Trigonal Ga5Al3N6As2 from first principles

The starting structure is that of GaN (P6_3mc), with 3/8 of the Ga replaced by Al and 1/4 of the N replaced by As in one ordered arrangement.

Our DFT code relaxed the cell in PBEsol, with our DFT code's soft PAW datasets, plane waves to 420 eV, Gaussian smearing of 0.1 eV. A copy was also relaxed with the hybrid HSE06 (our DFT code) and the machine-learned potential MACE-MPA-0.

Computing times, on virtual CPUs of a shared AMD EPYC server
Method | k-points | One run
PBEsol (our DFT code) | 10×10×1 | 27 s on 1 CPU
r2SCAN-L (VASP) | 10×10×1 | not given
r2SCAN (our DFT code) | 10×10×1 | 23 s on 1 CPU
HSEsol (our DFT code) | 10×10×1 | 78 s on 4 CPUs
HSE06 (our DFT code) | 10×10×1 | 79 s on 4 CPUs
HSE06 (VASP) | 10×10×1 | not given
MACE-MPA-0 | n/a | under 1 s on 1 CPU
One run is the wall time to compute the 16-atom cell from scratch, at fixed geometry with those k-points, plus any analysis of its bands, orbitals and charges, which differs between methods. HSE06 (VASP) takes its exact exchange from every second k-point along each axis.

HSE06 tends to make a metal's bands too wide and its moments too large, so a GGA is often nearer to measurement. The density of states is a broadened average over interpolated bands, and can be 20% or more from the value at the Fermi level itself.

Property | Method and value
Formation energy (eV/atom) | PBEsol gives −0.483, HSE06 gives −0.475, MACE-MPA-0 gives −0.536
Volume per atom (Å³) | PBEsol gives 13.43, HSE06 gives 13.44, MACE-MPA-0 gives 13.68
Bulk modulus (GPa) | MACE-MPA-0 gives 109
Density of states within 0.4 eV of E_F (states/eV per atom) | PBEsol gives 0.14, HSE06 gives 0.07
Highest phonon at Γ (cm⁻¹) | PBEsol gives 700, MACE-MPA-0 gives 671

It has no band gap in PBEsol. It has none in HSEsol or HSE06 either. r2SCAN in our DFT code disagrees on the bulk modulus, giving 141 GPa.

At 0 K, PBEsol finds no imaginary vibration at the zone centre.

The crystal is trigonal (P3m1). Its primitive cell in extended XYZ format, in Å:
16
Lattice="3.3224 0 0 -1.6612 2.8773 0 0 0 22.4759" pbc="T T T"
N 1.661 0.959 1.95
N 0 0 10.773
N 1.661 0.959 8.228
N 0 0 15.729
N 1.661 0.959 13.184
N 0 0 21.862
Al 1.661 0.959 11.276
Al 1.661 0.959 16.203
Al 0 0 19.981
Ga 0 0 2.527
Ga 1.661 0.959 6.28
Ga 0 0 8.798
Ga 0 0 13.747
Ga 1.661 0.959 22.46
As 0 0 4.995
As 1.661 0.959 18.671